Relaxed structures: YScAs

Films of YScAs were cut with (001), (100) or (101) faces. Each has the bulk's composition, and bare surfaces. Indices refer to the conventional cell of the ordered crystal (P4/nmm). The in-plane lattice was held at the bulk's, and all atoms relaxed.

YScAs (P4/nmm), relaxed in PBEsol:
{"group": "P4/nmm", "origin": 2, "cell": {"a": 4.075, "c": 7.767}, "sites": [["As", "2c", 0.25, 0.25, 0.2624], ["Sc", "2a", 0.25, 0.75, 0], ["Y", "2c", 0.25, 0.25, 0.6465]]}

YScAs (P4/nmm), relaxed in r2SCAN+SOC:
{"group": "P4/nmm", "origin": 2, "cell": {"a": 4.121, "c": 7.847}, "sites": [["As", "2c", 0.25, 0.25, 0.2631], ["Sc", "2a", 0.25, 0.75, 0], ["Y", "2c", 0.25, 0.25, 0.6467]]}

The (001) surface of YScAs (P4/nmm), 15.5 Å film, relaxed in r2SCAN:
12
Lattice="4.1212 0 0 0 4.1212 0 0 0 26.2572" pbc="T T F"
Y 0 2.061 6.545
As 2.061 0 7.16
Sc 0 0 9.226
Sc 2.061 2.061 9.226
As 0 2.061 11.267
Y 2.061 0 11.996
Y 0 2.061 14.261
As 2.061 0 14.99
Sc 0 0 17.031
Sc 2.061 2.061 17.031
As 0 2.061 19.097
Y 2.061 0 19.712

The (001) surface of YScAs (P4/nmm), 15.5 Å film, relaxed in PBEsol:
12
Lattice="4.0747 0 0 0 4.0747 0 0 0 26.2572" pbc="T T F"
Y 0 2.037 6.602
As 2.037 0 7.233
Sc 0 0 9.258
Sc 2.037 2.037 9.258
As 0 2.037 11.283
Y 2.037 0 12.007
Y 0 2.037 14.25
As 2.037 0 14.974
Sc 0 0 16.999
Sc 2.037 2.037 16.999
As 0 2.037 19.024
Y 2.037 0 19.655

The (001) surface of YScAs (P4/nmm), 15.5 Å film, relaxed in r2SCAN+SOC:
12
Lattice="4.1209 0 0 0 4.1209 0 0 0 26.2572" pbc="T T F"
Y 0 2.06 6.544
As 2.06 0 7.159
Sc 0 0 9.225
Sc 2.06 2.06 9.225
As 0 2.06 11.266
Y 2.06 0 11.996
Y 0 2.06 14.261
As 2.06 0 14.991
Sc 0 0 17.032
Sc 2.06 2.06 17.032
As 0 2.06 19.098
Y 2.06 0 19.713

The (100) surface of YScAs (P4/nmm), 12.2 Å film, relaxed in r2SCAN:
18
Lattice="4.1212 0 0 0 7.8468 0 0 0 23.1878" pbc="T T F"
Sc 0 7.627 6.235
Y 2.061 2.809 6.463
As 2.061 5.777 6.561
As 0 2.031 8.422
Sc 2.061 0.002 8.45
Y 0 5.074 8.548
Sc 0 0.006 10.568
Y 2.061 2.755 10.553
As 2.061 5.802 10.588
As 0 2.044 12.599
Y 0 5.092 12.635
Sc 2.061 7.84 12.62
Y 2.061 2.773 14.64
Sc 0 7.844 14.737
As 2.061 5.816 14.766
As 0 2.069 16.627
Y 0 5.038 16.724
Sc 2.061 0.22 16.953

The (100) surface of YScAs (P4/nmm), 12.2 Å film, relaxed in PBEsol:
18
Lattice="4.0747 0 0 0 7.7666 0 0 0 23.1878" pbc="T T F"
Sc 0 7.561 6.303
Y 2.037 2.807 6.548
As 2.037 5.743 6.615
Sc 2.037 0.002 8.496
As 0 1.985 8.452
Y 0 5.012 8.578
Sc 0 0.001 10.586
Y 2.037 2.726 10.556
As 2.037 5.745 10.6
Sc 2.037 -0.001 12.602
As 0 2.021 12.588
Y 0 5.04 12.632
Y 2.037 2.754 14.61
As 2.037 5.781 14.736
Sc 0 7.764 14.692
As 0 2.023 16.572
Y 0 4.959 16.64
Sc 2.037 0.205 16.885

The (100) surface of YScAs (P4/nmm), 12.2 Å film, relaxed in r2SCAN+SOC:
18
Lattice="4.1209 0 0 0 7.8468 0 0 0 23.1878" pbc="T T F"
Sc 0 7.625 6.233
Y 2.06 2.808 6.463
As 2.06 5.776 6.561
Sc 2.06 0.002 8.449
As 0 2.031 8.421
Y 0 5.073 8.547
Sc 0 0.006 10.567
Y 2.06 2.755 10.553
As 2.06 5.803 10.588
As 0 2.044 12.6
Y 0 5.092 12.635
Sc 2.06 7.841 12.62
Y 2.06 2.773 14.64
Sc 0 7.845 14.739
As 2.06 5.816 14.767
As 0 2.071 16.627
Y 0 5.038 16.724
Sc 2.06 0.221 16.954

The (101) surface of YScAs (P4/nmm), 10.8 Å film, relaxed in r2SCAN:
18
Lattice="8.8632 0 0 0 4.1212 0 0 0 23.0789" pbc="T T F"
Y 1.597 0 6.812
Sc 6.981 0 6.89
As 8.661 2.061 7.719
As 4.245 0 7.844
Sc 5.869 2.061 8.742
Y 2.544 2.061 9.437
Y 8.483 0 10.031
Sc 5.03 0 10.615
As 6.865 2.061 11.468
As 2.251 0 11.611
Sc 4.086 2.061 12.464
Y 0.633 2.061 13.047
Y 6.573 0 13.642
Sc 3.248 0 14.337
As 4.871 2.061 15.235
As 0.455 0 15.359
Sc 2.136 2.061 16.189
Y 7.519 2.061 16.267

The (101) surface of YScAs (P4/nmm), 10.8 Å film, relaxed in PBEsol:
18
Lattice="8.7706 0 0 0 4.0747 0 0 0 23.0789" pbc="T T F"
Y 1.582 0 6.838
Sc 6.944 0 6.934
As 8.607 2.037 7.844
As 4.201 0 7.879
Sc 5.828 2.037 8.766
Y 2.532 2.037 9.449
Y 8.394 0 10.057
Sc 4.98 0 10.62
As 6.785 2.037 11.484
As 2.236 0 11.595
Sc 4.041 2.037 12.459
Y 0.627 2.037 13.022
Y 6.489 0 13.63
Sc 3.193 0 14.313
As 0.413 0 15.235
As 4.82 2.037 15.2
Sc 2.077 2.037 16.144
Y 7.439 2.037 16.241

The (101) surface of YScAs (P4/nmm), 10.8 Å film, relaxed in r2SCAN+SOC:
18
Lattice="8.8631 0 0 0 4.1209 0 0 0 23.0789" pbc="T T F"
Y 1.599 0 6.809
Sc 6.985 0 6.888
As 8.665 2.06 7.724
As 4.245 0 7.845
Sc 5.87 2.06 8.739
Y 2.544 2.06 9.436
Y 8.483 0 10.032
Sc 5.032 0 10.614
As 6.863 2.06 11.469
As 2.253 0 11.61
Sc 4.084 2.06 12.465
Y 0.633 2.06 13.047
Y 6.572 0 13.643
Sc 3.246 0 14.34
As 4.871 2.06 15.234
As 0.451 0 15.355
Sc 2.131 2.06 16.19
Y 7.517 2.06 16.27
